Relaxed structures: Al4NPAs2

Biaxial strain was applied to Al4NPAs2 in the (001) plane. Positive strain is tensile. The atoms and the rest of the lattice relaxed, so that the only stress is the imposed one.

Al4NPAs2 (P-42m), relaxed in HSE06 (our DFT code):
{"group": "P-42m", "cell": {"a": 5.276, "c": 5.283}, "sites": [["Al", "4n", 0.2217, 0.2217, 0.7861], ["As", "2f", 0, 0.5, 0.5], ["N", "1a", 0, 0, 0], ["P", "1d", 0.5, 0.5, 0]]}

Al4NPAs2 (P-42m), relaxed in TM (VASP):
{"group": "P-42m", "cell": {"a": 5.257, "c": 5.266}, "sites": [["Al", "4n", 0.2215, 0.2215, 0.7869], ["As", "2f", 0, 0.5, 0.5], ["N", "1a", 0, 0, 0], ["P", "1d", 0.5, 0.5, 0]]}

Al4NPAs2 (P-42m), relaxed in MS2 (VASP):
{"group": "P-42m", "cell": {"a": 5.274, "c": 5.285}, "sites": [["Al", "4n", 0.2222, 0.2222, 0.786], ["As", "2f", 0, 0.5, 0.5], ["N", "1a", 0, 0, 0], ["P", "1d", 0.5, 0.5, 0]]}

Al4NPAs2 (P-42m), -2% biaxial strain in the (001) plane, relaxed in HSE06 (our DFT code):
{"group": "P-42m", "cell": {"a": 5.171, "c": 5.382}, "sites": [["Al", "4n", 0.221, 0.221, 0.7853], ["As", "2f", 0, 0.5, 0.5], ["N", "1a", 0, 0, 0], ["P", "1d", 0.5, 0.5, 0]]}

Al4NPAs2 (P-42m), -2% biaxial strain in the (001) plane, relaxed in PBEsol (our DFT code):
{"group": "P-42m", "cell": {"a": 5.167, "c": 5.388}, "sites": [["Al", "4n", 0.2208, 0.2208, 0.7859], ["As", "2f", 0, 0.5, 0.5], ["N", "1a", 0, 0, 0], ["P", "1d", 0.5, 0.5, 0]]}

Al4NPAs2 (P-42m), -2% biaxial strain in the (001) plane, relaxed in r2SCAN (our DFT code):
{"group": "P-42m", "cell": {"a": 5.172, "c": 5.383}, "sites": [["Al", "4n", 0.2214, 0.2214, 0.7847], ["As", "2f", 0, 0.5, 0.5], ["N", "1a", 0, 0, 0], ["P", "1d", 0.5, 0.5, 0]]}

Al4NPAs2 (P-42m), -2% biaxial strain in the (001) plane, relaxed in TM (VASP):
{"group": "P-42m", "cell": {"a": 5.152, "c": 5.375}, "sites": [["Al", "4n", 0.2208, 0.2208, 0.7861], ["As", "2f", 0, 0.5, 0.5], ["N", "1a", 0, 0, 0], ["P", "1d", 0.5, 0.5, 0]]}

Al4NPAs2 (P-42m), -2% biaxial strain in the (001) plane, relaxed in MS2 (VASP):
{"group": "P-42m", "cell": {"a": 5.169, "c": 5.385}, "sites": [["Al", "4n", 0.2215, 0.2215, 0.7852], ["As", "2f", 0, 0.5, 0.5], ["N", "1a", 0, 0, 0], ["P", "1d", 0.5, 0.5, 0]]}

Al4NPAs2 (P-42m), -1% biaxial strain in the (001) plane, relaxed in HSE06 (our DFT code):
{"group": "P-42m", "cell": {"a": 5.223, "c": 5.333}, "sites": [["Al", "4n", 0.2214, 0.2214, 0.7857], ["As", "2f", 0, 0.5, 0.5], ["N", "1a", 0, 0, 0], ["P", "1d", 0.5, 0.5, 0]]}

Al4NPAs2 (P-42m), -1% biaxial strain in the (001) plane, relaxed in PBEsol (our DFT code):
{"group": "P-42m", "cell": {"a": 5.22, "c": 5.335}, "sites": [["Al", "4n", 0.2212, 0.2212, 0.7862], ["As", "2f", 0, 0.5, 0.5], ["N", "1a", 0, 0, 0], ["P", "1d", 0.5, 0.5, 0]]}

Al4NPAs2 (P-42m), -1% biaxial strain in the (001) plane, relaxed in r2SCAN (our DFT code):
{"group": "P-42m", "cell": {"a": 5.225, "c": 5.334}, "sites": [["Al", "4n", 0.2217, 0.2217, 0.7851], ["As", "2f", 0, 0.5, 0.5], ["N", "1a", 0, 0, 0], ["P", "1d", 0.5, 0.5, 0]]}

Al4NPAs2 (P-42m), -1% biaxial strain in the (001) plane, relaxed in TM (VASP):
{"group": "P-42m", "cell": {"a": 5.205, "c": 5.321}, "sites": [["Al", "4n", 0.2212, 0.2212, 0.7865], ["As", "2f", 0, 0.5, 0.5], ["N", "1a", 0, 0, 0], ["P", "1d", 0.5, 0.5, 0]]}

Al4NPAs2 (P-42m), -1% biaxial strain in the (001) plane, relaxed in MS2 (VASP):
{"group": "P-42m", "cell": {"a": 5.222, "c": 5.335}, "sites": [["Al", "4n", 0.2219, 0.2219, 0.7856], ["As", "2f", 0, 0.5, 0.5], ["N", "1a", 0, 0, 0], ["P", "1d", 0.5, 0.5, 0]]}

Al4NPAs2 (P-42m), +1% biaxial strain in the (001) plane, relaxed in HSE06 (our DFT code):
{"group": "P-42m", "cell": {"a": 5.329, "c": 5.231}, "sites": [["Al", "4n", 0.2221, 0.2221, 0.7866], ["As", "2f", 0, 0.5, 0.5], ["N", "1a", 0, 0, 0], ["P", "1d", 0.5, 0.5, 0]]}

Al4NPAs2 (P-42m), +1% biaxial strain in the (001) plane, relaxed in PBEsol (our DFT code):
{"group": "P-42m", "cell": {"a": 5.325, "c": 5.227}, "sites": [["Al", "4n", 0.2219, 0.2219, 0.7872], ["As", "2f", 0, 0.5, 0.5], ["N", "1a", 0, 0, 0], ["P", "1d", 0.5, 0.5, 0]]}

Al4NPAs2 (P-42m), +1% biaxial strain in the (001) plane, relaxed in r2SCAN (our DFT code):
{"group": "P-42m", "cell": {"a": 5.33, "c": 5.234}, "sites": [["Al", "4n", 0.2224, 0.2224, 0.786], ["As", "2f", 0, 0.5, 0.5], ["N", "1a", 0, 0, 0], ["P", "1d", 0.5, 0.5, 0]]}

Al4NPAs2 (P-42m), +1% biaxial strain in the (001) plane, relaxed in TM (VASP):
{"group": "P-42m", "cell": {"a": 5.31, "c": 5.209}, "sites": [["Al", "4n", 0.2219, 0.2219, 0.7875], ["As", "2f", 0, 0.5, 0.5], ["N", "1a", 0, 0, 0], ["P", "1d", 0.5, 0.5, 0]]}

Al4NPAs2 (P-42m), +1% biaxial strain in the (001) plane, relaxed in MS2 (VASP):
{"group": "P-42m", "cell": {"a": 5.327, "c": 5.236}, "sites": [["Al", "4n", 0.2226, 0.2226, 0.7865], ["As", "2f", 0, 0.5, 0.5], ["N", "1a", 0, 0, 0], ["P", "1d", 0.5, 0.5, 0]]}

Al4NPAs2 (P-42m), +2% biaxial strain in the (001) plane, relaxed in HSE06 (our DFT code):
{"group": "P-42m", "cell": {"a": 5.382, "c": 5.178}, "sites": [["Al", "4n", 0.2224, 0.2224, 0.7872], ["As", "2f", 0, 0.5, 0.5], ["N", "1a", 0, 0, 0], ["P", "1d", 0.5, 0.5, 0]]}

Al4NPAs2 (P-42m), +2% biaxial strain in the (001) plane, relaxed in PBEsol (our DFT code):
{"group": "P-42m", "cell": {"a": 5.378, "c": 5.169}, "sites": [["Al", "4n", 0.2223, 0.2223, 0.7878], ["As", "2f", 0, 0.5, 0.5], ["N", "1a", 0, 0, 0], ["P", "1d", 0.5, 0.5, 0]]}

Al4NPAs2 (P-42m), +2% biaxial strain in the (001) plane, relaxed in r2SCAN (our DFT code):
{"group": "P-42m", "cell": {"a": 5.383, "c": 5.182}, "sites": [["Al", "4n", 0.2228, 0.2228, 0.7865], ["As", "2f", 0, 0.5, 0.5], ["N", "1a", 0, 0, 0], ["P", "1d", 0.5, 0.5, 0]]}

Al4NPAs2 (P-42m), +2% biaxial strain in the (001) plane, relaxed in TM (VASP):
{"group": "P-42m", "cell": {"a": 5.363, "c": 5.151}, "sites": [["Al", "4n", 0.2223, 0.2223, 0.7881], ["As", "2f", 0, 0.5, 0.5], ["N", "1a", 0, 0, 0], ["P", "1d", 0.5, 0.5, 0]]}

Al4NPAs2 (P-42m), +2% biaxial strain in the (001) plane, relaxed in MS2 (VASP):
{"group": "P-42m", "cell": {"a": 5.38, "c": 5.177}, "sites": [["Al", "4n", 0.2229, 0.2229, 0.787], ["As", "2f", 0, 0.5, 0.5], ["N", "1a", 0, 0, 0], ["P", "1d", 0.5, 0.5, 0]]}

Al4NPAs2 (P-42m), +2% biaxial strain in the (001) plane, other dimensions held, relaxed in HSE06 (our DFT code):
{"group": "P-42m", "cell": {"a": 5.382, "c": 5.283}, "sites": [["Al", "4n", 0.2223, 0.2223, 0.7862], ["As", "2f", 0, 0.5, 0.5], ["N", "1a", 0, 0, 0], ["P", "1d", 0.5, 0.5, 0]]}

Al4NPAs2 (P-42m), +2% biaxial strain in the (001) plane, other dimensions held, relaxed in PBEsol (our DFT code):
{"group": "P-42m", "cell": {"a": 5.378, "c": 5.281}, "sites": [["Al", "4n", 0.2221, 0.2221, 0.7867], ["As", "2f", 0, 0.5, 0.5], ["N", "1a", 0, 0, 0], ["P", "1d", 0.5, 0.5, 0]]}

Al4NPAs2 (P-42m), +2% biaxial strain in the (001) plane, other dimensions held, relaxed in r2SCAN (our DFT code):
{"group": "P-42m", "cell": {"a": 5.383, "c": 5.285}, "sites": [["Al", "4n", 0.2227, 0.2227, 0.7856], ["As", "2f", 0, 0.5, 0.5], ["N", "1a", 0, 0, 0], ["P", "1d", 0.5, 0.5, 0]]}

Al4NPAs2 (P-42m), +2% biaxial strain in the (001) plane, other dimensions held, relaxed in TM (VASP):
{"group": "P-42m", "cell": {"a": 5.363, "c": 5.266}, "sites": [["Al", "4n", 0.2222, 0.2222, 0.7869], ["As", "2f", 0, 0.5, 0.5], ["N", "1a", 0, 0, 0], ["P", "1d", 0.5, 0.5, 0]]}

Al4NPAs2 (P-42m), +2% biaxial strain in the (001) plane, other dimensions held, relaxed in MS2 (VASP):
{"group": "P-42m", "cell": {"a": 5.38, "c": 5.285}, "sites": [["Al", "4n", 0.223, 0.223, 0.786], ["As", "2f", 0, 0.5, 0.5], ["N", "1a", 0, 0, 0], ["P", "1d", 0.5, 0.5, 0]]}
